Relaxed structures: Ag2GaBSe4

In Ag2GaBSe4, every Ag atom was replaced by K, Cu or Au. Each began in the structure of Ag2GaBSe4, and the atoms and the lattice relaxed within its symmetry.

Au2GaBSe4 (Ama2), held on the lattice of Ag2GaBSe4, relaxed in PBEsol (GPAW):
{"group": "Ama2", "cell": {"a": 8.085, "b": 8.154, "c": 10.573}, "sites": [["Au", "4a", 0, 0, 0.9935], ["Au", "4b", 0.25, 0.2676, 0.7537], ["B", "4b", 0.25, 0.274, 0.2457], ["Ga", "4a", 0, 0, 0.5107], ["Se", "4b", 0.25, 0.0471, 0.3675], ["Se", "4b", 0.25, 0.4725, 0.354], ["Se", "8c", 0.0374, 0.2492, 0.1374]]}
